Triclinic MnW2Co3Pt3Ni3 from first principles

MnW2Co3Pt3Ni3 was modelled from MnCoPtNi (Pmmm; itself made from MnNi3 by substitution) by replacing 66.7% of the Mn by W in an ordered pattern.

r2SCAN: meta-GGA DFT, gave the structure
HSE06: hybrid DFT, relaxed for itself

Computing times, on virtual CPUs of a shared AMD EPYC server
Method | k-points | One run
r2SCAN | 7×7×5 | 3.8 min on 4 CPUs
r2SCAN (second run) | 7×7×5 | 3 min on 2 CPUs
HSE06 | 7×7×5 | 3.8 min on 16 CPUs
PBEsol+DMFT (w2dynamics) | 8×8×6 | not given
One run is the wall time to compute the 12-atom cell from scratch, at fixed geometry with those k-points, plus any analysis of its bands, orbitals and charges, which differs between methods. DMFT's k-points and times are for primitive cells, which can have fewer atoms, and one run covers its bands and all the iterations of its loop.

r2SCAN tends to overstate a metal's moments. The formation energy's elemental references include antiferromagnetic fcc Mn. HSE06 tends to make a metal's bands too wide and its moments too large, so a GGA is often nearer to measurement. Bulk MnW2Co3Pt3Ni3 was computed with parallel spins. At its relaxed geometry under PBEsol, the lower of two antiparallel starts ends within 15 meV per magnetic atom, so the true order is left open. That test may not hold for r2SCAN, which finds much larger moments.

The crystal is triclinic (P-1). Its primitive cell in extended XYZ format, in Å:
12
Lattice="-3.5999 -3.7304 0.0009 -3.6036 0.0027 3.8253 -3.5993 3.7304 -3.8182" pbc="T T T"
W -3.6 -3.709 0.001
W -3.601 -0.021 0.002
Mn -7.202 0.002 0.005
Co -1.815 -1.813 0.003
Co -5.386 -1.917 0.001
Co -5.402 1.867 0.005
Ni -1.806 0.005 1.882
Ni -5.398 -0.001 1.946
Ni -5.4 0 -1.907
Pt -7.206 -1.871 1.909
Pt -3.6 1.866 -1.908
Pt -7.198 1.874 -1.898

Formation energy (eV/atom): r2SCAN gives −0.116
Spin moment per atom (μB): r2SCAN gives 0.74, HSE06 gives 1.06
Volume per atom (Å³): r2SCAN gives 12.84

It has no band gap in r2SCAN. It has none in HSE06 either. PBEsol in a DFT program disagrees on the spin moment per atom, giving 0.40 μB. Dynamical mean-field theory (PBEsol+DMFT in w2dynamics; U = 7.3 eV and J = 0.88 eV on Co d; U = 6 eV and J = 0.76 eV on Mn d; U = 8.5 eV and J = 0.93 eV on Ni d) describes the paramagnet at 600 K. Such results depend on U and J. The paramagnet is a metal whose carriers scatter off the localised d electrons of Mn, so no mass enhancement is given. It has unscreened d moments of up to 3.8 μB.

At 0 K, r2SCAN finds no imaginary vibration at the zone centre. Its r2SCAN energy of mixing from MnCoPtNi and WCoPtNi in the Pmmm structure is −52 meV/atom.